Relaxed structures: In2Al5P7

In In2Al5P7, every P atom was replaced by As or Sb. Each began in the structure of In2Al5P7, and the atoms and the lattice relaxed within its symmetry.

In2Al5P7 (R3m), relaxed in r2SCAN (our DFT code):
{"group": "R3m", "cell": {"a": 3.957, "c": 68.001}, "sites": [["Al", "3a", 0, 0, 0.0016], ["Al", "3a", 0, 0, 0.4269], ["Al", "3a", 0, 0, 0.5706], ["Al", "3a", 0, 0, 0.7143], ["Al", "3a", 0, 0, 0.8579], ["In", "3a", 0, 0, 0.1427], ["In", "3a", 0, 0, 0.2864], ["P", "3a", 0, 0, 0.0365], ["P", "3a", 0, 0, 0.1803], ["P", "3a", 0, 0, 0.3239], ["P", "3a", 0, 0, 0.4615], ["P", "3a", 0, 0, 0.6052], ["P", "3a", 0, 0, 0.7492], ["P", "3a", 0, 0, 0.8929]]}

In2Al5P7 (R3m), relaxed in GAM (VASP):
{"group": "R3m", "cell": {"a": 3.959, "c": 68.016}, "sites": [["Al", "3a", 0, 0, 0.1421], ["Al", "3a", 0, 0, 0.2856], ["Al", "3a", 0, 0, 0.4295], ["Al", "3a", 0, 0, 0.573], ["Al", "3a", 0, 0, 0.9982], ["In", "3a", 0, 0, 0.7137], ["In", "3a", 0, 0, 0.8574], ["P", "3a", 0, 0, 0.1073], ["P", "3a", 0, 0, 0.2508], ["P", "3a", 0, 0, 0.3949], ["P", "3a", 0, 0, 0.5385], ["P", "3a", 0, 0, 0.6759], ["P", "3a", 0, 0, 0.8197], ["P", "3a", 0, 0, 0.9634]]}

In2Al5P7 (R3m), relaxed in r2SCAN+D4 (our DFT code):
{"group": "R3m", "cell": {"a": 3.944, "c": 67.795}, "sites": [["Al", "3a", 0, 0, 0.1421], ["Al", "3a", 0, 0, 0.2857], ["Al", "3a", 0, 0, 0.4294], ["Al", "3a", 0, 0, 0.5731], ["Al", "3a", 0, 0, 0.9984], ["In", "3a", 0, 0, 0.7136], ["In", "3a", 0, 0, 0.8572], ["P", "3a", 0, 0, 0.1071], ["P", "3a", 0, 0, 0.2508], ["P", "3a", 0, 0, 0.3948], ["P", "3a", 0, 0, 0.5385], ["P", "3a", 0, 0, 0.676], ["P", "3a", 0, 0, 0.8197], ["P", "3a", 0, 0, 0.9635]]}

In2Al5As7 (R3m), relaxed in PBEsol (our DFT code):
{"group": "R3m", "cell": {"a": 4.094, "c": 70.263}, "sites": [["Al", "3a", 0, 0, 0.1422], ["Al", "3a", 0, 0, 0.2857], ["Al", "3a", 0, 0, 0.4294], ["Al", "3a", 0, 0, 0.573], ["Al", "3a", 0, 0, 0.9986], ["As", "3a", 0, 0, 0.1071], ["As", "3a", 0, 0, 0.2507], ["As", "3a", 0, 0, 0.3946], ["As", "3a", 0, 0, 0.5383], ["As", "3a", 0, 0, 0.6762], ["As", "3a", 0, 0, 0.8198], ["As", "3a", 0, 0, 0.9635], ["In", "3a", 0, 0, 0.7136], ["In", "3a", 0, 0, 0.8572]]}

In2Al5As7 (R3m), relaxed in GAM (VASP):
{"group": "R3m", "cell": {"a": 4.179, "c": 71.747}, "sites": [["Al", "3a", 0, 0, 0.1421], ["Al", "3a", 0, 0, 0.2855], ["Al", "3a", 0, 0, 0.4295], ["Al", "3a", 0, 0, 0.5729], ["Al", "3a", 0, 0, 0.9983], ["As", "3a", 0, 0, 0.1072], ["As", "3a", 0, 0, 0.2507], ["As", "3a", 0, 0, 0.3949], ["As", "3a", 0, 0, 0.5384], ["As", "3a", 0, 0, 0.6761], ["As", "3a", 0, 0, 0.8198], ["As", "3a", 0, 0, 0.9634], ["In", "3a", 0, 0, 0.7138], ["In", "3a", 0, 0, 0.8574]]}

In2Al5Sb7 (R3m), relaxed in PBEsol (our DFT code):
{"group": "R3m", "cell": {"a": 4.426, "c": 75.895}, "sites": [["Al", "3a", 0, 0, 0.1423], ["Al", "3a", 0, 0, 0.2858], ["Al", "3a", 0, 0, 0.4293], ["Al", "3a", 0, 0, 0.5727], ["Al", "3a", 0, 0, 0.9989], ["In", "3a", 0, 0, 0.7137], ["In", "3a", 0, 0, 0.8572], ["Sb", "3a", 0, 0, 0.1071], ["Sb", "3a", 0, 0, 0.2506], ["Sb", "3a", 0, 0, 0.3943], ["Sb", "3a", 0, 0, 0.5378], ["Sb", "3a", 0, 0, 0.6766], ["Sb", "3a", 0, 0, 0.8201], ["Sb", "3a", 0, 0, 0.9637]]}

In2Al5Sb7 (R3m), relaxed in GAM (VASP):
{"group": "R3m", "cell": {"a": 4.529, "c": 77.724}, "sites": [["Al", "3a", 0, 0, 0.0014], ["Al", "3a", 0, 0, 0.4271], ["Al", "3a", 0, 0, 0.5708], ["Al", "3a", 0, 0, 0.7142], ["Al", "3a", 0, 0, 0.8579], ["In", "3a", 0, 0, 0.1426], ["In", "3a", 0, 0, 0.2862], ["Sb", "3a", 0, 0, 0.0364], ["Sb", "3a", 0, 0, 0.1801], ["Sb", "3a", 0, 0, 0.3236], ["Sb", "3a", 0, 0, 0.4619], ["Sb", "3a", 0, 0, 0.6056], ["Sb", "3a", 0, 0, 0.7492], ["Sb", "3a", 0, 0, 0.8929]]}

In2Al5Sb7 (R3m), relaxed in r2SCAN+D4 (our DFT code):
{"group": "R3m", "cell": {"a": 4.426, "c": 75.983}, "sites": [["Al", "3a", 0, 0, 0.0012], ["Al", "3a", 0, 0, 0.4273], ["Al", "3a", 0, 0, 0.5707], ["Al", "3a", 0, 0, 0.7143], ["Al", "3a", 0, 0, 0.8577], ["In", "3a", 0, 0, 0.1428], ["In", "3a", 0, 0, 0.2863], ["Sb", "3a", 0, 0, 0.0363], ["Sb", "3a", 0, 0, 0.1799], ["Sb", "3a", 0, 0, 0.3234], ["Sb", "3a", 0, 0, 0.4622], ["Sb", "3a", 0, 0, 0.6057], ["Sb", "3a", 0, 0, 0.7494], ["Sb", "3a", 0, 0, 0.8929]]}

In2Al5As7 (R3m), held on the lattice of In2Al5P7, relaxed in r2SCAN (our DFT code):
{"group": "R3m", "cell": {"a": 3.957, "c": 68.002}, "sites": [["Al", "3a", 0, 0, 0.0015], ["Al", "3a", 0, 0, 0.4268], ["Al", "3a", 0, 0, 0.5704], ["Al", "3a", 0, 0, 0.7142], ["Al", "3a", 0, 0, 0.8578], ["As", "3a", 0, 0, 0.0365], ["As", "3a", 0, 0, 0.1804], ["As", "3a", 0, 0, 0.3241], ["As", "3a", 0, 0, 0.4614], ["As", "3a", 0, 0, 0.6051], ["As", "3a", 0, 0, 0.7492], ["As", "3a", 0, 0, 0.8929], ["In", "3a", 0, 0, 0.143], ["In", "3a", 0, 0, 0.2867]]}

In2Al5As7 (R3m), held on the lattice of In2Al5P7, relaxed in PBEsol (our DFT code):
{"group": "R3m", "cell": {"a": 3.948, "c": 67.776}, "sites": [["Al", "3a", 0, 0, 0.0014], ["Al", "3a", 0, 0, 0.4267], ["Al", "3a", 0, 0, 0.5704], ["Al", "3a", 0, 0, 0.7142], ["Al", "3a", 0, 0, 0.8578], ["As", "3a", 0, 0, 0.0365], ["As", "3a", 0, 0, 0.1804], ["As", "3a", 0, 0, 0.324], ["As", "3a", 0, 0, 0.4615], ["As", "3a", 0, 0, 0.6052], ["As", "3a", 0, 0, 0.7492], ["As", "3a", 0, 0, 0.8929], ["In", "3a", 0, 0, 0.143], ["In", "3a", 0, 0, 0.2867]]}

In2Al5As7 (R3m), held on the lattice of In2Al5P7, relaxed in GAM (VASP):
{"group": "R3m", "cell": {"a": 3.959, "c": 68.018}, "sites": [["Al", "3a", 0, 0, 0.1422], ["Al", "3a", 0, 0, 0.2857], ["Al", "3a", 0, 0, 0.4297], ["Al", "3a", 0, 0, 0.5732], ["Al", "3a", 0, 0, 0.9983], ["As", "3a", 0, 0, 0.1073], ["As", "3a", 0, 0, 0.2507], ["As", "3a", 0, 0, 0.3951], ["As", "3a", 0, 0, 0.5387], ["As", "3a", 0, 0, 0.6758], ["As", "3a", 0, 0, 0.8196], ["As", "3a", 0, 0, 0.9633], ["In", "3a", 0, 0, 0.7133], ["In", "3a", 0, 0, 0.8571]]}
